Relaxed structures: CsPS3

In CsPS3, one S atom in 18 (5-fold site) was replaced by As, Se or Sb. All runs used one cell of 30 atoms, in which the atoms and the lattice relaxed.

CsPS3 (Immm), relaxed in HSE06:
{"group": "Immm", "cell": {"a": 7.335, "b": 9.361, "c": 9.687}, "sites": [["Cs", "4g", 0, 0.2579, 0], ["P", "4i", 0, 0, 0.3471], ["S", "4h", 0, 0.1651, 0.5], ["S", "8m", 0.2303, 0, 0.2426]]}

CsPS3 (Immm), relaxed in PBEsol:
{"group": "Immm", "cell": {"a": 7.107, "b": 8.885, "c": 9.461}, "sites": [["Cs", "4g", 0, 0.2621, 0], ["P", "4i", 0, 0, 0.3435], ["S", "4h", 0, 0.1759, 0.5], ["S", "8m", 0.2393, 0, 0.2365]]}

As substituting for S (5-fold site) in CsPS3 (Immm), 1 in 18, spin-polarized, relaxed in HSE06:
30
Lattice="0 -9.5243 0 0.1163 0 9.6645 -10.9236 4.7621 4.7" pbc="T T T"
S -1.559 0 2.272
S -1.977 -4.762 2.442
S -5.358 -4.762 2.472
P -7.264 0 3.305
Cs -3.606 -7.22 4.796
Cs -3.606 -2.304 4.796
S -7.301 -1.546 4.778
S -7.301 1.546 4.778
P -7.281 0 6.263
P 0.053 0 6.314
As -8.996 -4.762 6.777
S -1.911 -4.762 7.112
S -5.289 -4.762 7.153
S -5.567 0 7.239
S -8.947 0 7.304
S -1.659 0 7.29
P -10.803 -4.762 8.018
P -3.587 -4.762 8.147
S -10.815 -3.226 9.532
S -10.815 3.226 9.532
Cs 0.063 -6.996 9.598
S -3.569 -6.307 9.628
S -3.569 -3.218 9.628
Cs 0.063 -2.529 9.598
Cs -7.178 -2.399 9.639
Cs -7.178 2.399 9.639
P -3.562 -4.762 11.113
S -8.825 0 11.926
S -5.449 0 11.97
S -9.203 -4.762 12.072

As substituting for S (5-fold site) in CsPS3 (Immm), 1 in 18, spin-polarized, relaxed in PBEsol:
30
Lattice="0 -9.0342 0 0.1152 0 9.4206 -10.5519 4.5171 4.5783" pbc="T T T"
S -1.515 0 2.126
S -1.849 -4.517 2.437
S -5.252 -4.517 2.468
P -7.015 0 3.197
Cs -3.492 -6.894 4.669
Cs -3.492 -2.14 4.669
S -7.071 -1.568 4.667
S -7.071 1.568 4.667
P -7.054 0 6.15
P 0.058 0 6.186
As -8.563 -4.517 6.536
S -5.198 -4.517 6.91
S -1.8 -4.517 6.853
S -5.326 0 7.122
S -8.73 0 7.192
S -1.664 0 7.165
P -10.381 -4.517 7.764
P -3.478 -4.517 7.902
Cs 0.068 -6.591 9.35
S -10.439 -2.964 9.286
Cs 0.068 -2.443 9.35
S -10.439 2.964 9.286
S -3.451 -6.079 9.38
S -3.451 -2.955 9.38
Cs -6.935 -2.319 9.407
Cs -6.935 2.319 9.407
P -3.445 -4.517 10.866
S -8.581 0 11.562
S -5.185 0 11.621
S -8.816 -4.517 11.826

As substituting for S (5-fold site) in CsPS3 (Immm), 1 in 18, spin-polarized, relaxed in r2SCAN:
30
Lattice="0 -9.2372 0 0.0932 0 9.5603 -10.8071 4.6186 4.674" pbc="T T T"
S -1.576 0 2.22
S -5.325 -4.619 2.478
S -1.934 -4.619 2.461
P -7.186 0 3.253
S -7.225 -1.559 4.732
S -7.225 1.559 4.732
Cs -3.577 -7.045 4.75
Cs -3.577 -2.192 4.75
P -7.216 0 6.225
P 0.04 0 6.28
As -8.884 -4.619 6.717
S -5.264 -4.619 7.048
S -1.878 -4.619 7.011
S -5.502 0 7.208
S -8.893 0 7.253
S -1.672 0 7.264
P -10.7 -4.619 7.94
P -3.559 -4.619 8.044
Cs 0.05 -6.741 9.499
S -3.543 -6.176 9.531
S -10.721 -3.07 9.468
S -3.543 -3.062 9.531
Cs 0.05 -2.496 9.499
Cs -7.12 -2.376 9.549
Cs -7.12 2.376 9.549
S -10.721 3.07 9.468
P -3.542 -4.619 11.024
S -8.774 0 11.773
S -5.387 0 11.817
S -9.088 -4.619 12

Se substituting for S (5-fold site) in CsPS3 (Immm), 1 in 18, relaxed in HSE06:
30
Lattice="0 -9.3873 0 0.0398 0 9.7035 -11.0093 4.6937 4.806" pbc="T T T"
S -1.678 0 2.347
S -5.364 -4.694 2.483
S -1.985 -4.694 2.481
P -7.334 0 3.353
P 0.005 0 3.369
S 0.008 -7.843 4.849
Cs -3.67 -7.111 4.84
Cs -3.67 -2.276 4.84
S -7.347 -1.545 4.833
S 0.008 -1.544 4.849
S -7.347 1.545 4.833
P -7.342 0 6.316
P 0.007 0 6.333
Se -9.175 -4.694 7.086
S -5.319 -4.694 7.194
S -1.941 -4.694 7.195
S -9.024 0 7.337
S -5.644 0 7.317
S -1.682 0 7.345
P -3.631 -4.694 8.208
Cs 0.027 -6.951 9.679
S -3.635 -6.238 9.69
S -3.635 -3.149 9.69
Cs -7.304 -2.408 9.691
Cs 0.027 -2.437 9.679
Cs -7.304 2.408 9.691
P -3.636 -4.694 11.173
S -8.978 0 12.033
S -9.311 -4.694 12.148
S -5.6 0 12.051

Se substituting for S (5-fold site) in CsPS3 (Immm), 1 in 18, relaxed in PBEsol:
30
Lattice="0 -8.9139 0 0.0513 0 9.4729 -10.6514 4.457 4.6772" pbc="T T T"
S -1.68 0 2.232
S -5.257 -4.457 2.477
S -1.857 -4.457 2.473
P -7.095 0 3.233
P 0.018 0 3.249
S 0.023 -7.352 4.73
Cs -3.545 -6.791 4.72
Cs -3.545 -2.123 4.72
S -7.113 -1.564 4.712
S 0.023 -1.562 4.73
S -7.113 1.564 4.712
P -7.107 0 6.195
P 0.018 0 6.213
Se -8.797 -4.457 6.836
S -5.209 -4.457 6.966
S -1.809 -4.457 6.954
S -8.798 0 7.218
S -5.396 0 7.192
S -1.684 0 7.222
P -3.505 -4.457 7.972
Cs 0.036 -6.561 9.448
Cs 0.036 -2.353 9.448
S -3.506 -6.019 9.454
S -3.506 -2.894 9.454
Cs -7.055 -2.324 9.457
Cs -7.055 2.324 9.457
P -3.507 -4.457 10.936
S -8.737 0 11.68
S -5.338 0 11.703
S -8.935 -4.457 11.904

Se substituting for S (5-fold site) in CsPS3 (Immm), 1 in 18, relaxed in r2SCAN:
30
Lattice="0 -9.0989 0 0.042 0 9.6139 -10.8764 4.5494 4.7585" pbc="T T T"
S -1.686 0 2.3
S -5.325 -4.549 2.487
S -1.935 -4.549 2.485
P -7.243 0 3.299
P 0.005 0 3.315
S 0.013 -7.542 4.803
Cs -3.623 -6.931 4.795
Cs -3.623 -2.168 4.795
S -7.261 -1.557 4.785
S 0.013 -1.557 4.803
S -7.261 1.557 4.785
P -7.255 0 6.276
P 0.011 0 6.294
Se -9.04 -4.549 6.983
S -5.282 -4.549 7.104
S -1.893 -4.549 7.097
S -8.942 0 7.294
S -5.551 0 7.273
S -1.684 0 7.302
P -3.586 -4.549 8.11
Cs 0.026 -6.699 9.59
S -3.588 -6.106 9.6
S -3.588 -2.993 9.6
Cs -7.211 -2.371 9.604
Cs 0.026 -2.4 9.59
Cs -7.211 2.371 9.604
P -3.589 -4.549 11.09
S -8.89 0 11.889
S -5.5 0 11.913
S -9.17 -4.549 12.061

Sb substituting for S (5-fold site) in CsPS3 (Immm), 1 in 18, spin-polarized, relaxed in HSE06:
30
Lattice="0 -9.5832 0 0.1965 0 9.6859 -10.9213 4.7916 4.6201" pbc="T T T"
S -1.529 0 2.278
S -1.984 -4.792 2.414
S -5.365 -4.792 2.456
P -7.258 0 3.268
S -7.324 -1.547 4.736
S -7.324 1.547 4.736
Cs -3.595 -7.271 4.778
Cs -3.595 -2.313 4.778
P -7.289 0 6.224
P 0.078 0 6.322
Sb -8.736 -4.792 6.611
S -5.2 -4.792 7.141
S -1.826 -4.792 7.114
S -5.557 0 7.175
S -8.935 0 7.291
S -1.633 0 7.299
P -10.771 -4.792 7.945
P -3.503 -4.792 8.146
S -10.785 -3.255 9.462
S -10.785 3.255 9.462
Cs 0.113 -7.022 9.581
S -3.503 -6.336 9.626
S -3.503 -3.248 9.626
Cs 0.113 -2.561 9.581
Cs -7.111 -2.387 9.628
Cs -7.111 2.387 9.628
P -3.493 -4.792 11.114
S -8.731 0 11.89
S -9.175 -4.792 12.002
S -5.355 0 11.964

Sb substituting for S (5-fold site) in CsPS3 (Immm), 1 in 18, spin-polarized, relaxed in PBEsol:
30
Lattice="0 -9.0506 0 0.2033 0 9.4561 -10.5427 4.5253 4.4954" pbc="T T T"
S -1.489 0 2.151
S -5.262 -4.525 2.449
S -1.858 -4.525 2.415
P -7.001 0 3.146
S -7.096 -1.575 4.614
S -7.096 1.575 4.614
Cs -3.479 -6.909 4.658
Cs -3.479 -2.141 4.658
P -7.069 0 6.098
P 0.095 0 6.205
Sb -8.292 -4.525 6.372
S -5.1 -4.525 6.919
S -1.704 -4.525 6.864
S -5.327 0 7.049
S -8.727 0 7.167
S -1.628 0 7.181
P -10.343 -4.525 7.699
P -3.377 -4.525 7.918
S -10.384 -2.971 9.223
S -10.384 2.971 9.223
Cs 0.128 -6.591 9.356
S -3.372 -6.087 9.395
S -3.372 -2.964 9.395
Cs 0.128 -2.46 9.356
Cs -6.853 -2.297 9.405
Cs -6.853 2.297 9.405
P -3.368 -4.525 10.884
S -8.474 0 11.529
S -5.076 0 11.614
S -8.772 -4.525 11.77

Sb substituting for S (5-fold site) in CsPS3 (Immm), 1 in 18, spin-polarized, relaxed in r2SCAN:
30
Lattice="0 -9.2986 0 0.1721 0 9.5859 -10.8087 4.6493 4.5976" pbc="T T T"
S -1.557 0 2.236
S -1.946 -4.649 2.443
S -5.338 -4.649 2.461
P -7.177 0 3.207
Cs -3.567 -7.095 4.74
Cs -3.567 -2.204 4.74
S -7.246 -1.562 4.683
S -7.246 1.562 4.683
P -7.232 0 6.179
P 0.066 0 6.294
Sb -8.637 -4.649 6.548
S -1.798 -4.649 7.015
S -5.179 -4.649 7.05
S -5.506 0 7.146
S -8.896 0 7.224
S -1.645 0 7.278
P -10.68 -4.649 7.875
P -3.475 -4.649 8.052
S -10.691 -3.1 9.407
S -10.691 3.101 9.407
Cs 0.101 -6.768 9.492
S -3.475 -6.206 9.539
S -3.475 -3.093 9.539
Cs 0.101 -2.531 9.492
Cs -7.052 -2.366 9.547
Cs -7.052 2.366 9.547
P -3.476 -4.649 11.034
S -8.682 0 11.736
S -5.293 0 11.806
S -9.063 -4.649 11.941
